Hexagonal Zr2VCo3 from first principles

The starting structure is a calculated one from the Alexandria database (agm003431887).

Method
The geometry is from r2SCAN (our DFT code, 500 eV cutoff) under symmetry constraints. Single-point runs followed with the hybrid HSE06 (our DFT code). Values from PBEsol (our DFT code) and the machine-learned potential SevenNet-l3i5 follow a separate relaxation.

Computing times, on virtual CPUs of a shared Intel Xeon server
Method | k-points | One run
r2SCAN (our DFT code) | 7×7×4 | 98 s on 1 CPU
r2SCAN (VASP) | 7×7×4 | not given
PBEsol (our DFT code) | 7×7×4 | 62 s on 1 CPU
r2SCAN (our DFT code, second run) | 7×7×4 | 58 s on 1 CPU
HSE06 (our DFT code) | 7×7×4 | 93 s on 8 CPUs
HSEsol (our DFT code) | 7×7×4 | 91 s on 8 CPUs
SevenNet-l3i5 | n/a | 1 s on 1 CPU
One run is the wall time to compute the 12-atom cell from scratch, at fixed geometry with those k-points, plus any analysis of its bands, orbitals and charges, which differs between methods.

The properties listed below are for a state with no moment on Co. HSE06 tends to make a metal's bands too wide and its moments too large, so a GGA is often nearer to measurement. The density of states is a broadened average over interpolated bands, and can be 20% or more from the value at the Fermi level itself.

Structure
Hexagonal, P63/mmc (No. 194), with a = 5.073 Å, c = 7.590 Å
V 2a (0, 0, 0)
Co 6h (0.3379, 0.1690, 1/4)
Zr 4f (1/3, 2/3, 0.059)

Properties
Property | r2SCAN | HSE06 | PBEsol | SevenNet-l3i5
Formation energy (eV/atom) | −0.222 | n/a | −0.362 | −0.348
Volume per atom (Å³) | 14.09 | n/a | 13.80 | 14.36
Bulk modulus (GPa) | n/a | n/a | 191 | 164
Density of states within 0.4 eV of E_F (states/eV per atom) | 0.96 | 0.64 | 1.10 | n/a
Shear modulus (GPa) | n/a | n/a | 79 | 42
Debye temperature from elasticity (K) | n/a | n/a | 432 | 320
Highest phonon at Γ (cm⁻¹) | n/a | n/a | 316 | 267

It has no band gap in r2SCAN, and the states at the Fermi level are mainly Co d, Zr d and V d. It has none in HSE06 or HSEsol either.

Stability
At 0 K, PBEsol finds no imaginary vibration at the zone centre.